Relaxed structures: In2Ga2Se3Te

The amount of Cl in In2Ga2Se3Te was varied, by putting it in place of one Se atom (site 2 of 3) in cells of 32 and 16 atoms. In each cell the atoms and the lattice relaxed.

Cl substituting for Se (site 2 of 3) in In2Ga2Se3Te (P3m1), 8.33% Cl, relaxed in r2SCAN+D3(BJ) (VASP):
{"group": "P3m1", "cell": {"a": 7.947, "c": 16.699}, "sites": [["Cl", "1c", "2/3", "1/3", 0.6022], ["Ga", "1a", 0, 0, 0.8253], ["Ga", "1c", "2/3", "1/3", 0.1682], ["Ga", "3d", 0.1666, 0.3331, 0.169], ["Ga", "3d", 0.5006, 0.0012, 0.829], ["In", "1a", 0, 0, 0.6692], ["In", "1c", "2/3", "1/3", 0.3249], ["In", "3d", 0.0209, 0.5104, 0.6721], ["In", "3d", 0.1665, 0.333, 0.326], ["Se", "1a", 0, 0, 0.1051], ["Se", "1a", 0, 0, 0.4038], ["Se", "3d", 0.1653, 0.3307, 0.5886], ["Se", "3d", 0.5001, 0.0002, 0.1053], ["Se", "3d", 0.5006, 0.0012, 0.4032], ["Te", "1c", "2/3", "1/3", 0.907], ["Te", "3d", 0.1649, 0.3297, 0.905]]}

Cl substituting for Se (site 2 of 3) in In2Ga2Se3Te (P3m1), 8.33% Cl, relaxed in PBE+D3(BJ) (GPAW):
{"group": "P3m1", "cell": {"a": 7.963, "c": 16.508}, "sites": [["Cl", "1c", "2/3", "1/3", 0.6022], ["Ga", "1a", 0, 0, 0.8272], ["Ga", "1c", "2/3", "1/3", 0.1668], ["Ga", "3d", 0.1668, 0.3335, 0.1672], ["Ga", "3d", 0.5002, 0.0004, 0.8308], ["In", "1a", 0, 0, 0.6686], ["In", "1c", "2/3", "1/3", 0.3257], ["In", "3d", 0.0232, 0.5116, 0.6715], ["In", "3d", 0.1667, 0.3334, 0.3264], ["Se", "1a", 0, 0, 0.1007], ["Se", "1a", 0, 0, 0.4062], ["Se", "3d", 0.1652, 0.3303, 0.5853], ["Se", "3d", 0.5, 0.0001, 0.1007], ["Se", "3d", 0.5004, 0.0008, 0.4059], ["Te", "1c", "2/3", "1/3", 0.9104], ["Te", "3d", 0.1653, 0.3306, 0.9095]]}

Cl substituting for Se (site 2 of 3) in In2Ga2Se3Te (P3m1), 16.7% Cl, relaxed in r2SCAN+D3(BJ) (VASP):
16
Lattice="1.9889 -3.4146 0.0552 1.9627 3.3995 0 0.456 -0.2633 33.411" pbc="T T T"
Se 1.572 -1.194 1.853
Ga 3.531 -0.059 2.958
In 3.503 -0.043 5.572
Se 1.506 -1.156 6.853
Cl 1.435 1.151 9.859
In 3.221 0.12 11.544
Ga 2.372 -1.656 13.712
Te 2.363 2.882 15.062
Se 2.291 -1.609 18.457
Ga 2.262 2.94 19.506
In 2.226 2.961 22.121
Se 2.218 -1.567 23.459
Se 4.151 -0.417 26.659
In 2.155 -1.531 27.949
Ga 2.117 -1.509 30.553
Te 4.076 -0.373 31.888

Cl substituting for Se (site 2 of 3) in In2Ga2Se3Te (P3m1), 16.7% Cl, relaxed in PBE+D3(BJ) (GPAW):
16
Lattice="1.9911 -3.4227 0.0567 1.9686 3.4097 0 0.4758 -0.2747 32.962" pbc="T T T"
Se 1.576 -1.197 1.747
Ga 3.54 -0.058 2.886
In 3.506 -0.039 5.504
Se 1.505 -1.156 6.801
Cl 1.429 1.161 9.703
In 3.228 0.122 11.401
Ga 2.413 -1.681 13.572
Te 2.4 2.873 14.943
Se 2.332 -1.634 18.143
Ga 2.305 2.928 19.223
In 2.26 2.954 21.842
Se 2.249 -1.586 23.198
Se 4.156 -0.413 26.239
In 2.154 -1.531 27.548
Ga 2.109 -1.505 30.157
Te 4.072 -0.365 31.516
